Computed properties of K2Ag2ThS4 (C2/m)

This crystal was modelled from K2Li2ThS4 (C2/m) by replacing Li by Ag.

Our DFT code relaxed the cell in r2SCAN, with our DFT code's soft PAW datasets, plane waves to 500 eV, Gaussian smearing of 0.02 eV. That geometry also served for the hybrid HSE06 (our DFT code). A copy was also relaxed with PBEsol (our DFT code).

Computing times, on virtual CPUs of a shared AMD EPYC server
Method | k-points | One run
r2SCAN (our DFT code) | 6×4×6 | 72 s on 1 CPU
PBEsol (our DFT code) | 6×4×6 | 52 s on 1 CPU
r2SCAN+D4+SOC (our DFT code) | 6×4×6 | 2 min on 2 CPUs
MS1 (VASP) | 6×4×6 | not given
DD-r2SCANH (our DFT code) | 4×2×4 | 70 s on 2 CPUs
HSE06 (our DFT code) | 4×2×4 | 79 s on 1 CPU
One run is the wall time to compute the 9-atom cell from scratch, at fixed geometry with those k-points, plus any analysis of its bands, orbitals and charges, which differs between methods. One run of DD-r2SCANH (our DFT code) leaves out the run for its permittivity. Semilocal runs correct the energies, forces and stresses of HSE06 (our DFT code) for a coarse k-mesh, and a single run's time leaves them out.

Spin-orbit coupling is left out of the properties listed below, though the crystal holds Th. The formation energy's elemental references include the S8 molecule. The HSE06 k-mesh is coarse, which can put its gap about 0.05 eV off.

The crystal is monoclinic (C2/m). Its primitive cell in JSON:
{"lattice_angstrom": [[0.0, 4.1729, 0.0], [-2.7112, 0.0, 7.2322], [7.5512, -2.0864, -0.0451]], "species": ["Ag", "Ag", "S", "S", "S", "S", "K", "K", "Th"], "fractional": [[0.3179, 0.0136, 0.6358], [0.6821, 0.9864, 0.3642], [0.1964, 0.1977, 0.3928], [0.8036, 0.8023, 0.6072], [0.4887, 0.2394, 0.9774], [0.5113, 0.7606, 0.0226], [0.1376, 0.5678, 0.2752], [0.8624, 0.4322, 0.7248], [0.0, 0.0, 0.0]]}

At 0 K, r2SCAN finds no imaginary vibration at the zone centre.

Property | Method and value
Band gap (eV) | r2SCAN gives 1.91, HSE06 gives 2.39, PBEsol gives 1.45
Formation energy (eV/atom) | r2SCAN gives −1.395, PBEsol gives −1.209
Volume per atom (Å³) | r2SCAN gives 25.26, PBEsol gives 24.26
Mean static permittivity | r2SCAN gives 11.7, PBEsol gives 12.1
Bulk modulus (GPa) | PBEsol gives 38

In r2SCAN the gap is direct; the valence edge is mainly S p and Ag d. The hybrid DD-r2SCANH in our DFT code disagrees on the band gap, giving 3.06 eV.